Relaxed structures: TaPtS4

Hydrostatic pressure was applied to TaPtS4. The atoms and the lattice relaxed at each pressure.

TaPtS4 (P2/m), unstable to distortion according to a learned potential, relaxed in r2SCAN+D3(BJ) (VASP):
{"group": "P2/m", "cell": {"a": 5.66, "b": 3.51, "c": 6.001, "beta": 90.27}, "sites": [["Pt", "1f", 0, 0.5, 0.5], ["S", "2m", 0.2382, 0, 0.6639], ["S", "2n", 0.2493, 0.5, 0.1732], ["Ta", "1a", 0, 0, 0]]}

TaPtS4 (P2/m), unstable to distortion according to a learned potential, relaxed in LDA (SIESTA):
{"group": "P2/m", "cell": {"a": 5.373, "b": 3.465, "c": 5.928, "beta": 90.63}, "sites": [["Pt", "1f", 0, 0.5, 0.5], ["S", "2m", 0.2521, 0, 0.6649], ["S", "2n", 0.2652, 0.5, 0.1726], ["Ta", "1a", 0, 0, 0]]}

TaPtS4 (P2/m), at 0.5 GPa, relaxed in r2SCAN+D3(BJ) (VASP):
{"group": "P2/m", "cell": {"a": 5.599, "b": 3.504, "c": 5.991, "beta": 90.31}, "sites": [["Pt", "1f", 0, 0.5, 0.5], ["S", "2m", 0.2409, 0, 0.6639], ["S", "2n", 0.2523, 0.5, 0.1732], ["Ta", "1a", 0, 0, 0]]}

TaPtS4 (P2/m), at 0.5 GPa, relaxed in PBE+D3(BJ) (GPAW):
{"group": "P2/m", "cell": {"a": 5.428, "b": 3.492, "c": 5.966, "beta": 90.52}, "sites": [["Pt", "1f", 0, 0.5, 0.5], ["S", "2m", 0.2514, 0, 0.6645], ["S", "2n", 0.2645, 0.5, 0.1725], ["Ta", "1a", 0, 0, 0]]}

TaPtS4 (P2/m), at 0.5 GPa, relaxed in LDA (SIESTA):
{"group": "P2/m", "cell": {"a": 5.324, "b": 3.461, "c": 5.92, "beta": 90.66}, "sites": [["Pt", "1f", 0, 0.5, 0.5], ["S", "2m", 0.2545, 0, 0.665], ["S", "2n", 0.2681, 0.5, 0.1724], ["Ta", "1a", 0, 0, 0]]}

TaPtS4 (P2/m), at 1 GPa, relaxed in r2SCAN+D3(BJ) (VASP):
{"group": "P2/m", "cell": {"a": 5.547, "b": 3.499, "c": 5.981, "beta": 90.36}, "sites": [["Pt", "1f", 0, 0.5, 0.5], ["S", "2m", 0.2432, 0, 0.6641], ["S", "2n", 0.2549, 0.5, 0.1732], ["Ta", "1a", 0, 0, 0]]}

TaPtS4 (P2/m), at 1 GPa, relaxed in LDA (SIESTA):
{"group": "P2/m", "cell": {"a": 5.281, "b": 3.455, "c": 5.911, "beta": 90.73}, "sites": [["Pt", "1f", 0, 0.5, 0.5], ["S", "2m", 0.2567, 0, 0.6652], ["S", "2n", 0.2707, 0.5, 0.1724], ["Ta", "1a", 0, 0, 0]]}

TaPtS4 (P2/m), at 2 GPa, relaxed in r2SCAN+D3(BJ) (VASP):
{"group": "P2/m", "cell": {"a": 5.463, "b": 3.489, "c": 5.963, "beta": 90.43}, "sites": [["Pt", "1f", 0, 0.5, 0.5], ["S", "2m", 0.2471, 0, 0.6642], ["S", "2n", 0.2594, 0.5, 0.1732], ["Ta", "1a", 0, 0, 0]]}

TaPtS4 (P2/m), at 2 GPa, relaxed in LDA (SIESTA):
{"group": "P2/m", "cell": {"a": 5.217, "b": 3.446, "c": 5.892, "beta": 90.74}, "sites": [["Pt", "1f", 0, 0.5, 0.5], ["S", "2m", 0.2602, 0, 0.6652], ["S", "2n", 0.2749, 0.5, 0.1718], ["Ta", "1a", 0, 0, 0]]}
